Crystal record: Li2CoSn (P-3m1)

The starting structure is that of Li2ZnSi (P-3m1), with Zn replaced by Co, and Si replaced by Sn.

VASP relaxed the atoms and the lattice in PBE, with PBE PAW potentials (Li_sv, Co, Sn_d), a 520 eV cutoff, Gaussian smearing of 0.1 eV and 7×7×2 k-points along the computed cell's own vectors. The spins are collinear and spin–orbit coupling is left out, so no moment has an orbital part. An atom's moment is the part within a sphere round it, so the atoms' moments needn't add up to the cell's. In a test, such moments on V to Ni lay typically 0.2 to 0.4 μB from measured ordered moments. In a test, a search of spin orders like the one below ended with antiparallel spins for three in four known antiferromagnets, and with parallel ones for seven in eight ferromagnets.

Computing times, on virtual CPUs of a shared server
Method | k-points | Work | Runs | Total CPU time
PBE (VASP) | 7×7×2 | 1 cell of 16 atoms, relaxed | 25 | 9.4 h
A total includes any relaxation, mostly from another method's geometry, and further runs for band edges, spin states, other properties or references, whose cells and meshes can differ.

The atoms moved far, or the cell changed much in shape, as it relaxed. So its bonds may not be those of the starting structure. The PBE formation energy is against the pure elements, each relaxed by the same method, and has no fitted corrections. In a test on known compounds, such values lay typically 0.05 eV per atom from measured enthalpies, and over 0.18 in one case of ten. It doesn't show whether the crystal is stable against other compounds.

The crystal is trigonal (P-3m1). Its 16-atom cell in extended XYZ format, in Å:
16
Lattice="4.2842 0 0 -2.1421 3.7103 0 0 0 16.7282" pbc="T T T"
Li 2.142 1.237 13.39
Li 0 2.474 3.338
Li 2.142 1.237 7.753
Li 2.142 1.237 4.992
Li 0 2.474 0.599
Li 2.142 1.237 16.13
Li 0 2.474 11.736
Li 0 2.474 8.975
Co 0 0 15.601
Co 0 0 7.262
Co 0 0 9.466
Co 0 0 1.128
Sn 0 2.474 14.698
Sn 2.142 1.237 10.399
Sn 0 2.474 6.329
Sn 2.142 1.237 2.03

Spin moments in μB, in the same order of atoms:
PBE: 0.00 0.00 0.00 0.00 0.00 0.00 0.00 0.00 0.66 0.01 0.01 0.66 −0.03 0.00 0.00 −0.03

Net spin moment of the 16-atom cell: PBE gives 1.22 μB
Formation energy: PBE gives −0.094 eV/atom
Volume: PBE gives 16.62 Å³ per atom

In PBE the state given has parallel spins, and no gap or one of under 0.1 eV. Its spins started with sizes of 2.5 μB on Co. The crystal was first relaxed from a start with parallel spins, and one other pattern of signs was then tried at that geometry. The first state is the one given. The other had no atom with a moment of 0.1 μB or more, with a net moment of 0.00 μB for this cell, and lay 14 meV per atom of Co above it. An order that wasn't tried may lie lower. The relaxation kept the symmetry of the atoms and their starting spins. Any distortions of under 0.02 Å were then averaged out.